Crystal record: Mg4Rh3Cu (I4/mmm)

The starting structure is a calculated one from the Alexandria database (agm005939417).

Method
Structure relaxed by r2SCAN in our DFT code. Relaxed separately: the hybrid HSE06 (our DFT code) and PBEsol (our DFT code).

Computing times, on virtual CPUs of a shared AMD EPYC server
Method | k-points | One run
r2SCAN (our DFT code) | 9×9×9 | 67 s on 1 CPU
r2SCAN (VASP) | 9×9×9 | not given
PBEsol (our DFT code) | 9×9×9 | 47 s on 1 CPU
r2SCAN+SOC (our DFT code) | 9×9×9 | 86 s on 2 CPUs
HSE06 (our DFT code) | 7×7×7 | 62 s on 6 CPUs
One run is the wall time to compute the 8-atom cell from scratch, at fixed geometry with those k-points, plus any analysis of its bands, orbitals and charges, which differs between methods.

The resistivity is only the part that phonons cause in a perfect, ordered crystal, by the Boltzmann equation with harmonic phonons and no thermal expansion. In tests, half of 74 compounds measured 1.1 to 2 times r2SCAN's value, or 1.2 to 2.1 times PBEsol's, in part from their defects. A quarter measured more, carbides often several times as much, and a few about a third less than was computed. The mean over directions is the inverse of the mean conductivity, and is near a polycrystal's value. HSE06 tends to make a metal's bands too wide and its moments too large, so a GGA is often nearer to measurement. The density of states is a broadened average over interpolated bands, and can be 20% or more from the value at the Fermi level itself.

Structure
data_Mg4Rh3Cu
_symmetry_space_group_name_H-M 'I4/mmm'
_symmetry_Int_Tables_number 139
_cell_length_a 4.38
_cell_length_b 4.38
_cell_length_c 12.31
_cell_angle_alpha 90
_cell_angle_beta 90
_cell_angle_gamma 90
loop_
_atom_site_label
_atom_site_fract_x
_atom_site_fract_y
_atom_site_fract_z
Mg1 0 0.5 0.1277
Cu1 0 0 0.5
Rh1 0 0 0
Rh2 0 0 0.251

Stability
At 0 K, PBEsol finds no imaginary vibration in a supercell of 216 atoms.

Properties
Formation energy (eV/atom): r2SCAN gives −0.418, HSE06 gives −0.551, PBEsol gives −0.353
Volume per atom (Å³): r2SCAN gives 14.76, HSE06 gives 14.81, PBEsol gives 14.65
Resistivity from phonons at 300 K (mean over directions), in μΩ cm: PBEsol gives 6.56
Bulk modulus (GPa): PBEsol gives 114
Density of states at E_F (states/eV per atom): r2SCAN gives 0.32, HSE06 gives 0.27, PBEsol gives 0.35
Shear modulus (GPa): PBEsol gives 57

It has no band gap in r2SCAN. It has none in HSE06 either.